Relaxed structures: YScInN3

Films of YScInN3 with (11-20) faces were cut to different thicknesses. Each has the bulk's composition, and bare surfaces. The in-plane lattice was held at the bulk's, and all atoms relaxed.

The (11-20) surface of YScInN3 (P3m1), 5.0 Å film, relaxed in PBE (Quantum ESPRESSO):
18
Lattice="8.0468 0 0 0 5.8152 0 0 0 16.3567" pbc="T T F"
In 5.51 0.804 6.462
N 4.318 2.524 6.495
Y 2.46 5.177 6.455
N 1.221 1.14 6.623
N 6.753 4.858 6.618
Sc 7.975 2.915 6.701
Sc 7.973 0.108 8.178
N 6.936 1.991 8.178
Y 2.776 2.088 8.178
In 5.375 3.778 8.178
N 1.207 3.977 8.178
N 3.751 5.562 8.178
N 1.221 1.14 9.734
Sc 7.975 2.915 9.656
N 6.753 4.858 9.738
In 5.51 0.804 9.894
N 4.318 2.524 9.862
Y 2.46 5.177 9.901

The (11-20) surface of YScInN3 (P3m1), 6.7 Å film, relaxed in PBE (Quantum ESPRESSO):
24
Lattice="8.0468 0 0 0 5.8152 0 0 0 18.0351" pbc="T T F"
Y 2.627 4.908 6.444
N 4.125 2.817 6.503
In 5.417 0.969 6.623
N 6.751 4.926 6.573
N 1.208 1.037 6.714
Sc 8.028 2.807 6.764
N 1.307 3.911 7.932
In 5.406 3.892 7.949
N 3.941 5.73 8.02
Sc 7.981 5.801 8.015
Y 2.731 1.952 8.104
N 6.805 1.957 8.183
Y 2.731 4.86 9.931
N 6.805 4.864 9.852
N 3.941 2.822 10.015
Sc 7.981 2.893 10.02
N 1.307 1.003 10.104
In 5.406 0.984 10.086
N 1.208 3.944 11.321
Sc 8.028 5.715 11.271
In 5.417 3.876 11.412
N 6.751 2.019 11.462
N 4.125 5.725 11.532
Y 2.627 2 11.591

The (11-20) surface of YScInN3 (P3m1), 8.4 Å film, relaxed in PBE (Quantum ESPRESSO):
30
Lattice="8.0468 0 0 0 5.8152 0 0 0 19.7135" pbc="T T F"
Y 2.469 5.063 6.422
In 5.481 0.847 6.518
N 4.265 2.619 6.467
N 6.782 4.869 6.649
N 1.176 1.065 6.667
Sc 7.949 2.889 6.782
In 5.347 3.84 8.024
N 3.895 5.678 7.998
Y 2.731 1.988 8.078
N 1.269 3.924 8.05
Sc 8.01 0.07 8.184
N 6.873 1.969 8.263
N 1.338 0.97 9.857
In 5.454 0.985 9.857
N 4.121 2.873 9.857
Sc 7.967 2.96 9.857
Y 2.69 4.903 9.857
N 6.756 4.895 9.857
Sc 8.01 0.07 11.529
N 6.873 1.969 11.451
Y 2.731 1.988 11.636
In 5.347 3.84 11.689
N 1.269 3.924 11.663
N 3.895 5.678 11.715
Sc 7.949 2.889 12.932
N 1.176 1.065 13.047
N 6.782 4.869 13.065
In 5.481 0.847 13.195
N 4.265 2.619 13.246
Y 2.469 5.063 13.292

The (11-20) surface of YScInN3 (P3m1), 10.1 Å film, relaxed in PBE (Quantum ESPRESSO):
36
Lattice="8.0468 0 0 0 5.8152 0 0 0 21.3918" pbc="T T F"
N 4.199 2.68 6.434
Y 2.486 5.007 6.399
In 5.447 0.881 6.564
N 1.166 1.045 6.695
N 6.763 4.867 6.655
Sc 7.953 2.86 6.809
N 3.888 5.695 7.947
Y 2.731 1.971 8.043
In 5.327 3.835 7.967
N 1.295 3.918 7.99
Sc 7.979 0.03 8.136
N 6.821 1.942 8.246
Y 2.709 4.884 9.839
N 4.102 2.905 9.868
N 6.825 4.898 9.897
N 1.299 0.982 9.965
In 5.469 1.027 9.955
Sc 8.032 2.909 9.982
Sc 8.032 0.001 11.409
N 1.299 3.89 11.427
In 5.469 3.934 11.437
N 6.825 1.99 11.495
N 4.102 5.813 11.524
Y 2.709 1.976 11.553
N 6.821 4.85 13.146
Sc 7.979 2.937 13.256
Y 2.731 4.879 13.349
In 5.327 0.927 13.425
N 1.295 1.011 13.402
N 3.888 2.787 13.444
Sc 7.953 5.767 14.583
N 6.763 1.959 14.737
N 1.166 3.953 14.697
In 5.447 3.789 14.827
Y 2.486 2.099 14.993
N 4.199 5.588 14.957
